Relaxed structures: ZrSiTe

In ZrSiTe, one Te atom in 16 was replaced by P or Se. All runs used one cell of 48 atoms, in which the atoms and the lattice relaxed.

ZrSiTe (P4/nmm), relaxed in PBE+D3(BJ) (VASP):
{"group": "P4/nmm", "origin": 2, "cell": {"a": 3.712, "c": 8.998}, "sites": [["Si", "2b", 0.25, 0.75, 0.5], ["Te", "2c", 0.25, 0.25, 0.8674], ["Zr", "2c", 0.25, 0.25, 0.2675]]}

P substituting for Te in ZrSiTe (P4/nmm), 1 in 16, relaxed in PBE+D3(BJ) (VASP):
{"group": "I4mm", "cell": {"a": 10.526, "c": 17.494}, "sites": [["P", "2a", 0, 0, 0.9612], ["Si", "8c", 0.1247, 0.1247, 0.1255], ["Si", "8c", 0.125, 0.125, 0.6239], ["Si", "16e", 0.1243, 0.3742, 0.1241], ["Te", "2a", 0, 0, 0.4389], ["Te", "4b", 0, 0.5, 0.4383], ["Te", "8c", 0.2494, 0.2494, 0.9382], ["Te", "8d", 0, 0.2459, 0.8129], ["Te", "8d", 0, 0.2503, 0.312], ["Zr", "2a", 0, 0, 0.244], ["Zr", "2a", 0, 0, 0.7416], ["Zr", "4b", 0, 0.5, 0.2434], ["Zr", "8c", 0.2499, 0.2499, 0.743], ["Zr", "8d", 0, 0.2411, 0.0041], ["Zr", "8d", 0, 0.2507, 0.5051]]}

Se substituting for Te in ZrSiTe (P4/nmm), 1 in 16, relaxed in PBE+D3(BJ) (VASP):
{"group": "I4mm", "cell": {"a": 10.482, "c": 17.913}, "sites": [["Se", "2a", 0, 0, 0.9507], ["Si", "8c", 0.1248, 0.1248, 0.1253], ["Si", "8c", 0.1251, 0.1251, 0.6245], ["Si", "16e", 0.1245, 0.3746, 0.1243], ["Te", "2a", 0, 0, 0.441], ["Te", "4b", 0, 0.5, 0.4416], ["Te", "8c", 0.2497, 0.2497, 0.9406], ["Te", "8d", 0, 0.2482, 0.8108], ["Te", "8d", 0, 0.2502, 0.3095], ["Zr", "2a", 0, 0, 0.2416], ["Zr", "2a", 0, 0, 0.7405], ["Zr", "4b", 0, 0.5, 0.2415], ["Zr", "8c", 0.25, 0.25, 0.241], ["Zr", "8d", 0, 0.2447, 0.007], ["Zr", "8d", 0, 0.2502, 0.5077]]}
